Trigonal Co3InPbS2 from first principles

The starting structure is that of Co3InSnS2 (R-3m), with Sn replaced by Pb.

Method
We optimised the atoms and lattice with plane-wave PBEsol in VASP, keeping the symmetry. We then ran the hybrid HSE06 (VASP) on the result. For comparison we relaxed it with the machine-learned potential PET-OMat-S.

Computing times, on virtual CPUs of a shared server
Method | k-points | One run
PBEsol (VASP) | 6×6×6 | 1.8 min on 1 CPU
HSE06 (VASP) | 3×3×3 | 8.3 min on 4 CPUs
PET-OMat-S | n/a | under 1 s on 1 CPU
One run is the wall time to compute the 7-atom cell from scratch, at fixed geometry with those k-points, plus any analysis of its bands, orbitals and charges, which differs between methods.

The HSE06 k-mesh misses a band edge, which was reached by a step of 0.43 eV along the PBEsol bands. The properties listed below are for a state with no moment on Co. Spin-orbit coupling is left out of the properties listed below, though the crystal holds Pb. The formation energy's elemental references include the S8 molecule.

Properties
Method | Band gap (eV) | Formation energy (eV/atom) | Volume per atom (Å³) | Bulk modulus (GPa)
PBEsol | 0.15 | −0.360 | 15.57 | n/a
HSE06 | 0.61 | n/a | n/a | n/a
PET-OMat-S | n/a | −0.275 | 16.46 | 80

The PBEsol gap is so narrow that the bands may be crossed or inverted.

Stability
At 0 K, PET-OMat-S finds no imaginary vibration in a supercell of 56 atoms.

Structure
The crystal is trigonal (R-3m). Its primitive cell in extended XYZ format, in Å:
7
Lattice="0 3.0567 4.4912 -2.6472 -1.5283 4.4912 2.6472 -1.5283 4.4912" pbc="T T T"
S 0 0 2.993
S 0 0 10.481
Co 0 -1.528 4.491
Co -1.324 0.764 4.491
Co 1.324 0.764 4.491
In 0 0 6.737
Pb 0 0 0